Computed properties of VAsF (Cmmm)

VAsF was derived from NbNF (Cmmm; itself made from VO2 by substitution) by replacing Nb by V, then replacing N by As.

The geometry is from PBEsol (our DFT code, 420 eV cutoff) under symmetry constraints. Single-point runs followed with the hybrid HSE06 (our DFT code) and LDA+U (VASP; U = 3.1 eV on V d). Values from the machine-learned potential MACE-MPA-0 follow a separate relaxation.

Computing times, on virtual CPUs of a shared Intel Xeon (Granite Rapids) server
Method | k-points | One run
PBEsol (our DFT code) | 8×8×13 | 3.4 min on 2 CPUs
LDA+U (VASP) | 8×8×13 | not given
r2SCAN+D3(BJ) (our DFT code) | 8×8×13 | 2.9 min on 2 CPUs
HSE06 (our DFT code) | 4×4×7 | 4.1 min on 4 CPUs
MACE-MPA-0 | n/a | under 1 s on 1 CPU
One run is the wall time to compute the 6-atom cell from scratch, at fixed geometry with those k-points, plus any analysis of its bands, orbitals and charges, which differs between methods.

The cell's proportions changed by 49% as it relaxed. A machine-learned potential finds that this structure, once disturbed, distorts and gains at least 170 meV per atom. The density of states is a broadened average over interpolated bands, and can be 20% or more from the value at the Fermi level itself. Bulk VAsF was computed with parallel spins. At its relaxed geometry under PBEsol, the lower of two antiparallel starts ends about 15 meV per magnetic atom lower, so the moment, gap and stability given are not the ground state's.

data_VAsF
_symmetry_space_group_name_H-M 'Cmmm'
_symmetry_Int_Tables_number 65
_cell_length_a 6.559
_cell_length_b 8.816
_cell_length_c 3.122
_cell_angle_alpha 90
_cell_angle_beta 90
_cell_angle_gamma 90
loop_
_atom_site_label
_atom_site_fract_x
_atom_site_fract_y
_atom_site_fract_z
As1 0 0.2866 0
F1 0.1907 0 0.5
V1 0 0 0
V2 0 0.5 0.5

At 0 K, MACE-MPA-0 finds it unstable, with imaginary vibration at the zone centre (down to 111i cm⁻¹).

Property | Method and value
Formation energy (eV/atom) | PBEsol gives −1.128
Spin moment per atom (μB) | PBEsol gives 0.39, HSE06 gives 0.77, LDA+U gives 0.76
Volume per atom (Å³) | PBEsol gives 15.04, MACE-MPA-0 gives 17.62
Density of states at E_F (states/eV per atom) | PBEsol gives 0.66, LDA+U gives 0.36

It has no band gap in PBEsol, and the states at the Fermi level are mainly V d.